Relaxed structures: SnGeSi2O8

The amount of Al in SnGeSi2O8 was varied, by putting it in place of one Si atom in cells of 36 and 24 atoms. In each cell the atoms and the lattice relaxed.

Al substituting for Si in SnGeSi2O8 (Immm), 16.7% Al, relaxed in PBEsol (VASP):
36
Lattice="-6.1907 0 0 0 0 6.3184 -3.0954 8.6717 -3.1592" pbc="T T T"
O -3.095 7.118 -1.969
O -6.191 4.35 -1.149
O -6.191 7.226 -1.123
Al -6.191 0.017 0
O -4.359 0.109 0
O -1.831 0.109 0
Ge -3.095 1.437 0
O -4.388 2.809 0
O -1.802 2.809 0
Si -6.191 2.874 0
Sn -3.095 4.335 0
Si -6.191 5.805 0
O -7.97 5.853 0
O -4.411 5.853 0
Ge -3.095 7.2 0
O -7.992 8.576 0
Si -6.191 8.649 0
O -4.389 8.576 0
O -6.191 4.35 1.149
O -6.191 7.226 1.123
O -6.191 1.55 1.157
O -3.095 1.45 2.016
O -3.095 4.322 2.034
O -3.095 7.118 1.969
Sn -6.191 1.456 3.159
Si -3.095 2.911 3.159
O -4.883 2.994 3.159
O -1.308 2.994 3.159
Ge -6.191 4.338 3.159
O -7.483 5.684 3.159
O -4.899 5.684 3.159
Si -3.095 5.751 3.159
Sn -6.191 7.237 3.159
O -3.095 1.45 4.302
O -3.095 4.322 4.285
O -6.191 1.55 5.162

Al substituting for Si in SnGeSi2O8 (Immm), 25% Al, relaxed in PBEsol (VASP):
24
Lattice="0 5.7995 0 -6.2076 0 0 0 0 6.3166" pbc="T T T"
Al 0 0.015 0
O -4.369 0.112 0
O -1.839 0.112 0
Ge -3.104 1.444 0
O -4.393 2.813 0
O -1.815 2.813 0
Si 0 2.879 0
Sn -3.104 4.365 0
O 0 1.535 1.153
O 0 4.265 1.188
O -3.104 1.45 2.014
O -3.104 4.351 2.036
Sn 0 1.454 3.158
Si -3.104 2.92 3.158
O -4.879 2.981 3.158
O -1.329 2.981 3.158
Ge 0 4.323 3.158
O -4.907 5.703 3.158
O -1.3 5.703 3.158
Si -3.104 5.775 3.158
O -3.104 1.45 4.302
O -3.104 4.351 4.281
O 0 4.265 5.128
O 0 1.535 5.164
